Trigonal PdZnAl4 from first principles

The starting structure is that of Al2Cu (I4/mmm), with Cu replaced by equal parts of Pd and Zn in one ordered arrangement.

How was it computed?
We optimised the atoms and lattice with plane-wave PBEsol in GPAW, keeping the symmetry. For comparison we relaxed it with the machine-learned potential PET-MAD-S 1.6.

Computing times, on virtual CPUs of a shared Intel Xeon server
Method | k-points | One run
PBEsol (GPAW) | 10×10×10 | 3.2 min on 4 CPUs
r2SCAN (GPAW) | 10×10×10 | 7.1 min on 6 CPUs
PET-MAD-S 1.6 | n/a | under 1 s on 1 CPU
One run is the wall time to compute the 6-atom cell from scratch, at fixed geometry with those k-points, plus any analysis of its bands, orbitals and charges, which differs between methods.

The density of states is a broadened average over interpolated bands, and can be 20% or more from the value at the Fermi level itself.

Where are the atoms?
data_PdZnAl4
_symmetry_space_group_name_H-M 'R-3m'
_symmetry_Int_Tables_number 166
_cell_length_a 4.161
_cell_length_b 4.161
_cell_length_c 20.577
_cell_angle_alpha 90
_cell_angle_beta 90
_cell_angle_gamma 120
loop_
_atom_site_label
_atom_site_fract_x
_atom_site_fract_y
_atom_site_fract_z
Al1 0 0 0.3779
Al2 0 0 0.1268
Zn1 0 0 0
Pd1 0 0 0.5

What does the calculation predict?
Method | Formation energy (eV/atom) | Volume per atom (Å³) | Bulk modulus (GPa) | Density of states at E_F (states/eV per atom)
PBEsol | −0.310 | 17.14 | n/a | 0.31
PET-MAD-S 1.6 | −0.355 | 17.29 | 95 | n/a

It has no band gap in PBEsol.

What is known of its stability?
At 0 K, PET-MAD-S 1.6 finds no imaginary vibration in a supercell of 24 atoms.